Monoclinic MgCdB4C4 from first principles

The starting structure is that of MgB2C2 (Pnnm), with half of the Mg replaced by Cd in one ordered arrangement.

How was it computed?
VASP relaxed the cell in PBE, with PBE PAW potentials (B, C, Mg, Cd), a 520 eV cutoff, Gaussian smearing of 0.1 eV. That geometry also served for the hybrid HSE06@PBE (GPAW).

Computing times, on virtual CPUs of a shared server
Method | k-points | One run
PBE (VASP) | 7×11×4 | not given
r2SCAN (VASP) | 7×11×4 | not given
HSE06@PBE (GPAW) | 4×6×2 | 3.2 min on 2 CPUs
One run is the wall time to compute the 10-atom cell from scratch, at fixed geometry with those k-points, plus any analysis of its bands, orbitals and charges, which differs between methods.

A machine-learned potential finds that this structure, once disturbed, distorts and gains at least 24 meV per atom. The HSE06@PBE k-mesh misses a band edge, which was reached by a step of 0.30 eV along the PBE bands. The formation energy's elemental references include diamond-cubic C.

What does the calculation predict?
Band gap (eV): PBE gives 0.50, HSE06@PBE gives 1.05
Formation energy (eV/atom): PBE gives 0.038
Volume per atom (Å³): PBE gives 10.27

In PBE the gap is indirect; the valence edge is mainly C p and B p.

What is known of its stability?
At 0 K, the machine-learned potential SevenNet-0 finds it unstable, with imaginary vibration in a supercell of 80 atoms (down to 40i cm⁻¹). In PBE it is unstable against its elements.

Where are the atoms?
The crystal is monoclinic (P2/m). Its primitive cell in JSON:
{"lattice_angstrom": [[4.6711, 0.0, -0.0441], [0.0, 2.7792, 0.0], [-0.0656, 0.0, 7.9101]], "species": ["B", "B", "B", "B", "C", "C", "C", "C", "Mg", "Cd"], "fractional": [[0.8598, 0.5, 0.7538], [0.1402, 0.5, 0.2462], [0.6412, 0.0, 0.2178], [0.3588, 0.0, 0.7822], [0.808, 0.5, 0.2065], [0.192, 0.5, 0.7935], [0.6919, 0.0, 0.7481], [0.3081, 0.0, 0.2519], [0.0, 0.0, 0.0], [0.5, 0.5, 0.5]]}